Relaxed structures: HfN

Films of HfN with (110) faces were cut to different thicknesses. Each has the bulk's composition, and bare surfaces. The in-plane lattice was held at the bulk's, and all atoms relaxed.

The (110) surface of HfN (Fm-3m), 4.8 Å film, relaxed in PBEsol (VASP):
6
Lattice="4.4902 0 0 0 3.175 0 0 0 16.1751" pbc="T T F"
N 0 1.588 6.563
Hf 2.245 1.588 6.594
Hf 0 0 8.088
N 2.245 0 8.088
N 0 1.588 9.612
Hf 2.245 1.588 9.581

The (110) surface of HfN (Fm-3m), 6.4 Å film, relaxed in PBEsol (VASP):
8
Lattice="4.4902 0 0 0 3.175 0 0 0 17.7626" pbc="T T F"
N 0 1.588 6.573
Hf 2.245 1.588 6.581
Hf 0 0 8.043
N 2.245 0 8.048
N 0 1.588 9.715
Hf 2.245 1.588 9.719
Hf 0 0 11.182
N 2.245 0 11.189

The (110) surface of HfN (Fm-3m), 7.9 Å film, relaxed in PBEsol (VASP):
10
Lattice="4.4902 0 0 0 3.175 0 0 0 19.3501" pbc="T T F"
N 0 1.588 6.584
Hf 2.245 1.588 6.598
Hf 0 0 7.999
N 2.245 0 8.047
N 0 1.588 9.675
Hf 2.245 1.588 9.675
N 2.245 0 11.303
Hf 0 0 11.351
N 0 1.588 12.766
Hf 2.245 1.588 12.752

The (110) surface of HfN (Fm-3m), 9.5 Å film, relaxed in PBEsol (VASP):
12
Lattice="4.4902 0 0 0 3.175 0 0 0 20.9376" pbc="T T F"
N 0 1.588 6.572
Hf 2.245 1.588 6.588
Hf 0 0 8.003
N 2.245 0 8.058
Hf 2.245 1.588 9.644
N 0 1.588 9.68
Hf 0 0 11.294
N 2.245 0 11.258
N 0 1.588 12.88
Hf 2.245 1.588 12.934
Hf 0 0 14.349
N 2.245 0 14.366
